Relaxed structures: Mg2CdZn3O6

Biaxial strain was applied to Mg2CdZn3O6 in the (001) plane. Positive strain is tensile. Indices refer to the conventional cell of the ordered crystal (Pmmm). The atoms and the rest of the lattice relaxed, so that the only stress is the imposed one.

Mg2CdZn3O6 (Pmmm), relaxed in r2SCAN (VASP):
{"group": "Pmmm", "cell": {"a": 3.054, "b": 4.386, "c": 9.211}, "sites": [["Cd", "1a", 0, 0, 0], ["Mg", "2t", 0.5, 0.5, 0.1769], ["O", "1d", 0.5, 0, 0.5], ["O", "1e", 0, 0.5, 0], ["O", "2r", 0, 0.5, 0.3334], ["O", "2s", 0.5, 0, 0.1871], ["Zn", "1h", 0.5, 0.5, 0.5], ["Zn", "2q", 0, 0, 0.3403]]}

Mg2CdZn3O6 (Pmmm), -1.6% biaxial strain in the (001) plane, relaxed in r2SCAN (VASP):
{"group": "Pmmm", "cell": {"a": 3.006, "b": 4.316, "c": 9.324}, "sites": [["Cd", "1a", 0, 0, 0], ["Mg", "2t", 0.5, 0.5, 0.1773], ["O", "1d", 0.5, 0, 0.5], ["O", "1e", 0, 0.5, 0], ["O", "2r", 0, 0.5, 0.3332], ["O", "2s", 0.5, 0, 0.1872], ["Zn", "1h", 0.5, 0.5, 0.5], ["Zn", "2q", 0, 0, 0.3402]]}

Mg2CdZn3O6 (Pmmm), -1.6% biaxial strain in the (001) plane, relaxed in PBEsol (VASP):
{"group": "Pmmm", "cell": {"a": 3.006, "b": 4.311, "c": 9.326}, "sites": [["Cd", "1a", 0, 0, 0], ["Mg", "2t", 0.5, 0.5, 0.1771], ["O", "1d", 0.5, 0, 0.5], ["O", "1e", 0, 0.5, 0], ["O", "2r", 0, 0.5, 0.3339], ["O", "2s", 0.5, 0, 0.1872], ["Zn", "1h", 0.5, 0.5, 0.5], ["Zn", "2q", 0, 0, 0.3405]]}

Mg2CdZn3O6 (Pmmm), -0.8% biaxial strain in the (001) plane, relaxed in r2SCAN (VASP):
{"group": "Pmmm", "cell": {"a": 3.03, "b": 4.351, "c": 9.266}, "sites": [["Cd", "1a", 0, 0, 0], ["Mg", "2t", 0.5, 0.5, 0.1771], ["O", "1d", 0.5, 0, 0.5], ["O", "1e", 0, 0.5, 0], ["O", "2r", 0, 0.5, 0.3333], ["O", "2s", 0.5, 0, 0.1872], ["Zn", "1h", 0.5, 0.5, 0.5], ["Zn", "2q", 0, 0, 0.3402]]}

Mg2CdZn3O6 (Pmmm), -0.8% biaxial strain in the (001) plane, relaxed in PBEsol (VASP):
{"group": "Pmmm", "cell": {"a": 3.031, "b": 4.347, "c": 9.264}, "sites": [["Cd", "1a", 0, 0, 0], ["Mg", "2t", 0.5, 0.5, 0.1769], ["O", "1d", 0.5, 0, 0.5], ["O", "1e", 0, 0.5, 0], ["O", "2r", 0, 0.5, 0.334], ["O", "2s", 0.5, 0, 0.1872], ["Zn", "1h", 0.5, 0.5, 0.5], ["Zn", "2q", 0, 0, 0.3406]]}

Mg2CdZn3O6 (Pmmm), +0.8% biaxial strain in the (001) plane, relaxed in r2SCAN (VASP):
{"group": "Pmmm", "cell": {"a": 3.079, "b": 4.421, "c": 9.159}, "sites": [["Cd", "1a", 0, 0, 0], ["Mg", "2t", 0.5, 0.5, 0.1767], ["O", "1d", 0.5, 0, 0.5], ["O", "1e", 0, 0.5, 0], ["O", "2r", 0, 0.5, 0.3334], ["O", "2s", 0.5, 0, 0.1871], ["Zn", "1h", 0.5, 0.5, 0.5], ["Zn", "2q", 0, 0, 0.3403]]}

Mg2CdZn3O6 (Pmmm), +0.8% biaxial strain in the (001) plane, relaxed in PBEsol (VASP):
{"group": "Pmmm", "cell": {"a": 3.08, "b": 4.417, "c": 9.149}, "sites": [["Cd", "1a", 0, 0, 0], ["Mg", "2t", 0.5, 0.5, 0.1765], ["O", "1d", 0.5, 0, 0.5], ["O", "1e", 0, 0.5, 0], ["O", "2r", 0, 0.5, 0.3342], ["O", "2s", 0.5, 0, 0.1871], ["Zn", "1h", 0.5, 0.5, 0.5], ["Zn", "2q", 0, 0, 0.3406]]}

Mg2CdZn3O6 (Pmmm), +1.6% biaxial strain in the (001) plane, relaxed in r2SCAN (VASP):
{"group": "Pmmm", "cell": {"a": 3.103, "b": 4.456, "c": 9.109}, "sites": [["Cd", "1a", 0, 0, 0], ["Mg", "2t", 0.5, 0.5, 0.1765], ["O", "1d", 0.5, 0, 0.5], ["O", "1e", 0, 0.5, 0], ["O", "2r", 0, 0.5, 0.3335], ["O", "2s", 0.5, 0, 0.187], ["Zn", "1h", 0.5, 0.5, 0.5], ["Zn", "2q", 0, 0, 0.3403]]}

Mg2CdZn3O6 (Pmmm), +1.6% biaxial strain in the (001) plane, relaxed in PBEsol (VASP):
{"group": "Pmmm", "cell": {"a": 3.104, "b": 4.452, "c": 9.096}, "sites": [["Cd", "1a", 0, 0, 0], ["Mg", "2t", 0.5, 0.5, 0.1763], ["O", "1d", 0.5, 0, 0.5], ["O", "1e", 0, 0.5, 0], ["O", "2r", 0, 0.5, 0.3343], ["O", "2s", 0.5, 0, 0.187], ["Zn", "1h", 0.5, 0.5, 0.5], ["Zn", "2q", 0, 0, 0.3406]]}

Mg2CdZn3O6 (Pmmm), +1.6% biaxial strain in the (001) plane, other dimensions held, relaxed in r2SCAN (VASP):
{"group": "Pmmm", "cell": {"a": 3.103, "b": 4.456, "c": 9.211}, "sites": [["Cd", "1a", 0, 0, 0], ["Mg", "2t", 0.5, 0.5, 0.177], ["O", "1d", 0.5, 0, 0.5], ["O", "1e", 0, 0.5, 0], ["O", "2r", 0, 0.5, 0.3336], ["O", "2s", 0.5, 0, 0.187], ["Zn", "1h", 0.5, 0.5, 0.5], ["Zn", "2q", 0, 0, 0.3402]]}

Mg2CdZn3O6 (Pmmm), +1.6% biaxial strain in the (001) plane, other dimensions held, relaxed in PBEsol (VASP):
{"group": "Pmmm", "cell": {"a": 3.104, "b": 4.452, "c": 9.204}, "sites": [["Cd", "1a", 0, 0, 0], ["Mg", "2t", 0.5, 0.5, 0.1769], ["O", "1d", 0.5, 0, 0.5], ["O", "1e", 0, 0.5, 0], ["O", "2r", 0, 0.5, 0.3345], ["O", "2s", 0.5, 0, 0.1871], ["Zn", "1h", 0.5, 0.5, 0.5], ["Zn", "2q", 0, 0, 0.3406]]}
